Computed properties of Ta3Ti2WN6 (P3)

This crystal was derived from Ta3Nb2WN6 (P3; itself made from TaN by substitution) by replacing Nb by Ti.

VASP relaxed the cell in PBE, with PBE PAW potentials (N, Ti_sv, Ta_pv, W_sv), a 520 eV cutoff, Gaussian smearing of 0.1 eV. A copy was also relaxed with the machine-learned potential PET-OMat-S.

Computing times, on virtual CPUs of a shared server
Method | k-points | One run
PBE (VASP) | 7×7×5 | 2.8 min on 2 CPUs
SCAN (VASP) | 7×7×5 | 7 min on 2 CPUs
PET-OMat-S | n/a | under 1 s on 1 CPU
One run is the wall time to compute the 12-atom cell from scratch, at fixed geometry with those k-points, plus any analysis of its bands, orbitals and charges, which differs between methods.

The density of states is a broadened average over interpolated bands, and can be 20% or more from the value at the Fermi level itself.

Method | Formation energy (eV/atom) | Volume per atom (Å³) | Bulk modulus (GPa) | Density of states within 0.4 eV of E_F (states/eV per atom)
PBE | −1.218 | 11.11 | n/a | 0.14
PET-OMat-S | −1.224 | 11.10 | 291 | n/a

It has no band gap in PBE, and the states at the Fermi level are mainly Ti d, Ta d and W d.

At 0 K, PET-OMat-S finds no imaginary vibration in a supercell of 48 atoms.

data_Ta3Ti2WN6
_symmetry_space_group_name_H-M 'P3'
_symmetry_Int_Tables_number 143
_cell_length_a 5.174
_cell_length_b 5.174
_cell_length_c 5.753
_cell_angle_alpha 90
_cell_angle_beta 90
_cell_angle_gamma 120
loop_
_atom_site_label
_atom_site_fract_x
_atom_site_fract_y
_atom_site_fract_z
N1 0.0005 0.388 0.9988
N2 0.001 0.3859 0.5016
Ti1 0 0 0.9992
Ti2 0.3333 0.6667 0.7507
Ta1 0.3333 0.6667 0.2483
Ta2 0.6667 0.3333 0.2491
Ta3 0.6667 0.3333 0.7513
W1 0 0 0.5